Relaxed structures: WOCl4

In WOCl4, one W atom in 5 was replaced by V or Ta. All runs used one cell of 30 atoms, in which the atoms and the lattice relaxed.

WOCl4 (I4), relaxed in r2SCAN+rVV10 (VASP):
{"group": "I4", "cell": {"a": 8.41, "c": 3.889}, "sites": [["Cl", "8c", 0.071, 0.7387, 0.9548], ["O", "2a", 0, 0, 0.4353], ["W", "2a", 0, 0, 0.8849]]}

WOCl4 (I4), relaxed in rev-vdW-DF2 (VASP):
{"group": "I4", "cell": {"a": 8.45, "c": 3.885}, "sites": [["Cl", "8c", 0.0712, 0.7385, 0.9539], ["O", "2a", 0, 0, 0.434], ["W", "2a", 0, 0, 0.8897]]}

WOCl4 (I4), relaxed in LDA+U (SIESTA):
{"group": "I4", "cell": {"a": 8.056, "c": 3.798}, "sites": [["Cl", "8c", 0.0781, 0.7291, 0.9521], ["O", "2a", 0, 0, 0.4312], ["W", "2a", 0, 0, 0.8999]]}

V substituting for W in WOCl4 (I4), 1 in 5, spin-polarized, relaxed in r2SCAN+rVV10 (VASP):
{"group": "I4", "cell": {"a": 8.393, "c": 19.436}, "sites": [["Cl", "8c", 0.0714, 0.7385, 0.7921], ["Cl", "8c", 0.0715, 0.7384, 0.1907], ["Cl", "8c", 0.0719, 0.7382, 0.5913], ["Cl", "8c", 0.0732, 0.7387, 0.3919], ["Cl", "8c", 0.0789, 0.748, 0.9896], ["O", "2a", 0, 0, 0.0856], ["O", "2a", 0, 0, 0.2876], ["O", "2a", 0, 0, 0.4879], ["O", "2a", 0, 0, 0.6879], ["O", "2a", 0, 0, 0.8885], ["V", "2a", 0, 0, 0.9725], ["W", "2a", 0, 0, 0.1743], ["W", "2a", 0, 0, 0.377], ["W", "2a", 0, 0, 0.5777], ["W", "2a", 0, 0, 0.7779]]}

V substituting for W in WOCl4 (I4), 1 in 5, spin-polarized, relaxed in rev-vdW-DF2 (VASP):
{"group": "I4", "cell": {"a": 8.42, "c": 19.411}, "sites": [["Cl", "8c", 0.0719, 0.7379, 0.7919], ["Cl", "8c", 0.0721, 0.7379, 0.1906], ["Cl", "8c", 0.0726, 0.7377, 0.5912], ["Cl", "8c", 0.0739, 0.7383, 0.392], ["Cl", "8c", 0.0833, 0.7488, 0.9894], ["O", "2a", 0, 0, 0.0852], ["O", "2a", 0, 0, 0.2874], ["O", "2a", 0, 0, 0.4877], ["O", "2a", 0, 0, 0.6876], ["O", "2a", 0, 0, 0.888], ["V", "2a", 0, 0, 0.973], ["W", "2a", 0, 0, 0.1748], ["W", "2a", 0, 0, 0.3778], ["W", "2a", 0, 0, 0.5787], ["W", "2a", 0, 0, 0.7789]]}

V substituting for W in WOCl4 (I4), 1 in 5, spin-polarized, relaxed in LDA+U (SIESTA):
{"group": "I4", "cell": {"a": 8.027, "c": 18.85}, "sites": [["Cl", "8c", 0.0797, 0.7278, 0.7912], ["Cl", "8c", 0.0797, 0.7287, 0.19], ["Cl", "8c", 0.0799, 0.7279, 0.5903], ["Cl", "8c", 0.0817, 0.7289, 0.3917], ["Cl", "8c", 0.0878, 0.737, 0.9892], ["O", "2a", 0, 0, 0.0838], ["O", "2a", 0, 0, 0.2861], ["O", "2a", 0, 0, 0.487], ["O", "2a", 0, 0, 0.6875], ["O", "2a", 0, 0, 0.8876], ["V", "2a", 0, 0, 0.977], ["W", "2a", 0, 0, 0.1766], ["W", "2a", 0, 0, 0.3799], ["W", "2a", 0, 0, 0.5815], ["W", "2a", 0, 0, 0.7827]]}

Ta substituting for W in WOCl4 (I4), 1 in 5, spin-polarized, relaxed in r2SCAN+rVV10 (VASP):
{"group": "I4", "cell": {"a": 8.446, "c": 19.424}, "sites": [["Cl", "8c", 0.0723, 0.7378, 0.7876], ["Cl", "8c", 0.0726, 0.7404, 0.1921], ["Cl", "8c", 0.0758, 0.7405, 0.5917], ["Cl", "8c", 0.0788, 0.7419, 0.3919], ["Cl", "8c", 0.0795, 0.7353, 0.9904], ["O", "2a", 0, 0, 0.088], ["O", "2a", 0, 0, 0.2887], ["O", "2a", 0, 0, 0.4887], ["O", "2a", 0, 0, 0.6871], ["O", "2a", 0, 0, 0.8826], ["Ta", "2a", 0, 0, 0.9756], ["W", "2a", 0, 0, 0.1776], ["W", "2a", 0, 0, 0.3786], ["W", "2a", 0, 0, 0.5792], ["W", "2a", 0, 0, 0.7784]]}

Ta substituting for W in WOCl4 (I4), 1 in 5, spin-polarized, relaxed in rev-vdW-DF2 (VASP):
{"group": "I4", "cell": {"a": 8.478, "c": 19.398}, "sites": [["Cl", "8c", 0.0736, 0.7376, 0.787], ["Cl", "8c", 0.0744, 0.7402, 0.1922], ["Cl", "8c", 0.0764, 0.7399, 0.5913], ["Cl", "8c", 0.0791, 0.7413, 0.3918], ["Cl", "8c", 0.0811, 0.7355, 0.9902], ["O", "2a", 0, 0, 0.0881], ["O", "2a", 0, 0, 0.2886], ["O", "2a", 0, 0, 0.4884], ["O", "2a", 0, 0, 0.6866], ["O", "2a", 0, 0, 0.8824], ["Ta", "2a", 0, 0, 0.977], ["W", "2a", 0, 0, 0.1789], ["W", "2a", 0, 0, 0.3798], ["W", "2a", 0, 0, 0.5803], ["W", "2a", 0, 0, 0.7794]]}

Ta substituting for W in WOCl4 (I4), 1 in 5, spin-polarized, relaxed in LDA+U (SIESTA) (doubtful):
{"group": "I4", "cell": {"a": 8.068, "c": 18.952}, "sites": [["Cl", "8c", 0.0815, 0.7283, 0.7864], ["Cl", "8c", 0.0822, 0.7303, 0.1918], ["Cl", "8c", 0.0841, 0.7303, 0.5901], ["Cl", "8c", 0.0855, 0.7312, 0.3908], ["Cl", "8c", 0.0858, 0.7256, 0.9899], ["O", "2a", 0, 0, 0.0883], ["O", "2a", 0, 0, 0.288], ["O", "2a", 0, 0, 0.4876], ["O", "2a", 0, 0, 0.6861], ["O", "2a", 0, 0, 0.883], ["Ta", "2a", 0, 0, 0.9809], ["W", "2a", 0, 0, 0.1819], ["W", "2a", 0, 0, 0.3824], ["W", "2a", 0, 0, 0.5828], ["W", "2a", 0, 0, 0.7824]]}
